Relaxed structures: GaAlPSb

In GaAlPSb, one P atom in 7 was replaced by C, O or Ge. All runs used one cell of 28 atoms, in which the atoms and the lattice relaxed.

C substituting for P in GaAlPSb (R3m), 1 in 7, relaxed in PBEsol:
{"group": "R3", "cell": {"a": 10.608, "c": 20.239}, "sites": [["Al", "3a", 0, 0, 0.7594], ["Al", "9b", 0.0458, 0.2374, 0.4412], ["Al", "9b", 0.1412, 0.7162, 0.7772], ["C", "3a", 0, 0, 0.6614], ["Ga", "3a", 0, 0, 0.2931], ["Ga", "9b", 0.0517, 0.2378, 0.9604], ["Ga", "9b", 0.1709, 0.7063, 0.2973], ["P", "9b", 0.053, 0.2452, 0.3253], ["P", "9b", 0.141, 0.7208, 0.6609], ["Sb", "3a", 0, 0, 0.1635], ["Sb", "9b", 0.0432, 0.2275, 0.8289], ["Sb", "9b", 0.1444, 0.7126, 0.1662]]}

O substituting for P in GaAlPSb (R3m), 1 in 7, relaxed in PBEsol:
28
Lattice="2.0236 -5.9628 6.5534 -4.1127 -4.8552 -6.6091 6.2607 -1.2353 -6.6505" pbc="T T T"
Sb 2.109 -6.047 -10.788
O 2.686 -4.085 -7.747
P 4.179 -7.265 -7.499
P -0.002 -7.332 -7.422
Ga 4.169 -4.86 -6.962
Ga -0.21 -4.982 -6.807
Ga 2.149 -8.391 -6.672
Sb 4.08 -4.795 -4.312
Sb 0.006 -4.833 -4.187
Sb 2.219 -8.531 -3.977
Al 6.153 -5.971 -3.284
Al -0.006 -9.621 -3.189
Al -2.089 -6.063 -3.207
Al 2.082 -6.05 -3.214
Al 4.211 -2.464 -3.177
Al -0.024 -2.408 -3.211
Al 4.31 -9.791 -2.862
P 1.926 -5.919 -0.858
P 6.184 -5.858 -0.911
P -0.033 -2.37 -0.859
P -0.151 -9.625 -0.847
Ga 8.177 -7.189 -0.25
Ga 1.984 -3.546 -0.193
Ga -0.094 -7.241 -0.14
Ga 4.077 -6.508 -0.043
Sb 4.133 -7.198 2.443
Sb 2.029 -3.599 2.418
Sb -0.123 -7.188 2.486

Ge substituting for P in GaAlPSb (R3m), 1 in 7, relaxed in PBEsol:
{"group": "R3", "cell": {"a": 10.787, "c": 20.48}, "sites": [["Al", "3a", 0, 0, 0.7803], ["Al", "9b", 0.0481, 0.2368, 0.4426], ["Al", "9b", 0.1435, 0.7148, 0.7741], ["Ga", "3a", 0, 0, 0.2935], ["Ga", "9b", 0.0462, 0.2389, 0.96], ["Ga", "9b", 0.1424, 0.7151, 0.2935], ["Ge", "3a", 0, 0, 0.6617], ["P", "9b", 0.047, 0.2359, 0.3272], ["P", "9b", 0.1423, 0.7118, 0.6589], ["Sb", "3a", 0, 0, 0.163], ["Sb", "9b", 0.0481, 0.241, 0.831], ["Sb", "9b", 0.1409, 0.7155, 0.1631]]}
